Relaxed structures: ScFeIrRh

Films of ScFeIrRh with (110) faces were cut to different thicknesses. Each has the bulk's composition, and bare surfaces. The in-plane lattice was held at the bulk's, and all atoms relaxed.

The (110) surface of ScFeIrRh (F-43m), 4.4 Å film, spin-polarized, relaxed in PBEsol (VASP):
8
Lattice="6.1557 0 0 0 4.3527 0 0 0 15.1765" pbc="T T F"
Sc 3.04 2.176 6.199
Fe 0.035 2.176 6.641
Rh 4.824 0 6.714
Ir 1.334 0 6.772
Ir 4.412 2.176 8.405
Fe 3.113 0 8.535
Rh 1.746 2.176 8.463
Sc 6.118 0 8.977

The (110) surface of ScFeIrRh (F-43m), 4.4 Å film, spin-polarized, relaxed in r2SCAN (VASP) (doubtful):
8
Lattice="6.2164 0 0 0 4.3957 0 0 0 15.1765" pbc="T T F"
Sc 3.079 2.198 6.248
Fe 0.028 2.198 6.644
Ir 1.39 0 6.712
Rh 4.828 0 6.656
Fe 3.137 0 8.532
Rh 1.72 2.198 8.52
Ir 4.498 2.198 8.465
Sc 6.187 0 8.929

The (110) surface of ScFeIrRh (F-43m), 6.5 Å film, spin-polarized, relaxed in PBEsol (VASP):
12
Lattice="6.1557 0 0 0 4.3527 0 0 0 17.3529" pbc="T T F"
Sc 3.075 2.176 6.267
Rh 4.663 0 6.648
Fe 0.047 2.176 6.61
Ir 1.475 0 6.651
Fe 3.062 0 8.676
Sc 6.129 0 8.676
Rh 1.661 2.176 8.676
Ir 4.483 2.176 8.676
Ir 1.475 0 10.702
Rh 4.663 0 10.705
Fe 0.047 2.176 10.743
Sc 3.075 2.176 11.086

The (110) surface of ScFeIrRh (F-43m), 6.5 Å film, spin-polarized, relaxed in r2SCAN (VASP):
12
Lattice="6.2164 0 0 0 4.3957 0 0 0 17.3529" pbc="T T F"
Sc 3.102 2.198 6.28
Ir 1.491 0 6.619
Rh 4.721 0 6.61
Fe 0.033 2.198 6.578
Fe 3.093 0 8.676
Sc 6.195 0 8.676
Rh 1.652 2.198 8.676
Ir 4.556 2.198 8.676
Ir 1.491 0 10.734
Rh 4.721 0 10.743
Fe 0.033 2.198 10.775
Sc 3.102 2.198 11.073

The (110) surface of ScFeIrRh (F-43m), 8.7 Å film, spin-polarized, relaxed in PBEsol (VASP):
16
Lattice="6.1557 0 0 0 4.3527 0 0 0 19.5294" pbc="T T F"
Sc 3.063 2.176 6.246
Fe 0.03 2.176 6.535
Ir 1.432 0 6.676
Rh 4.728 0 6.668
Fe 3.079 0 8.607
Rh 1.574 2.176 8.607
Ir 4.565 2.176 8.57
Sc 6.152 0 8.79
Sc 3.074 2.176 10.739
Rh 4.652 0 10.923
Fe 0.002 2.176 10.922
Ir 1.487 0 10.959
Rh 1.65 2.176 12.861
Ir 4.51 2.176 12.854
Fe 3.107 0 12.994
Sc 6.141 0 13.283

The (110) surface of ScFeIrRh (F-43m), 8.7 Å film, spin-polarized, relaxed in r2SCAN (VASP):
16
Lattice="6.2164 0 0 0 4.3957 0 0 0 19.5294" pbc="T T F"
Sc 3.091 2.198 6.243
Fe 0.031 2.198 6.513
Ir 1.46 0 6.642
Rh 4.756 0 6.63
Fe 3.111 0 8.592
Rh 1.585 2.198 8.624
Ir 4.618 2.198 8.588
Sc 6.214 0 8.756
Sc 3.105 2.198 10.773
Ir 1.51 0 10.941
Rh 4.693 0 10.906
Fe 0.003 2.198 10.938
Rh 1.647 2.198 12.9
Ir 4.568 2.198 12.888
Fe 3.14 0 13.016
Sc 6.199 0 13.286
